Relaxed structures: VSnPtSe6

In VSnPtSe6, every Sn atom was replaced by Ti, Zr or Hf. Each began in the structure of VSnPtSe6, and the atoms and the lattice relaxed within its symmetry.

VHfPtSe6 (P3m1), spin-polarized, unstable to distortion according to a learned potential, relaxed in rev-vdW-DF2 (VASP):
{"group": "P3m1", "cell": {"a": 3.663, "c": 17.16}, "sites": [["Hf", "1a", 0, 0, 0.0009], ["Pt", "1a", 0, 0, 0.3429], ["Se", "1b", "1/3", "2/3", 0.0951], ["Se", "1b", "1/3", "2/3", 0.4216], ["Se", "1b", "1/3", "2/3", 0.7391], ["Se", "1c", "2/3", "1/3", 0.2635], ["Se", "1c", "2/3", "1/3", 0.5731], ["Se", "1c", "2/3", "1/3", 0.9069], ["V", "1a", 0, 0, 0.6569]]}

VTiPtSe6 (P3m1), held on the lattice of VSnPtSe6, spin-polarized, relaxed in rev-vdW-DF2 (VASP):
{"group": "P3m1", "cell": {"a": 3.721, "c": 16.904}, "sites": [["Pt", "1a", 0, 0, 0.3386], ["Se", "1b", "1/3", "2/3", 0.0896], ["Se", "1b", "1/3", "2/3", 0.4171], ["Se", "1b", "1/3", "2/3", 0.7418], ["Se", "1c", "2/3", "1/3", 0.2597], ["Se", "1c", "2/3", "1/3", 0.5757], ["Se", "1c", "2/3", "1/3", 0.9155], ["Ti", "1a", 0, 0, 0.0025], ["V", "1a", 0, 0, 0.6594]]}
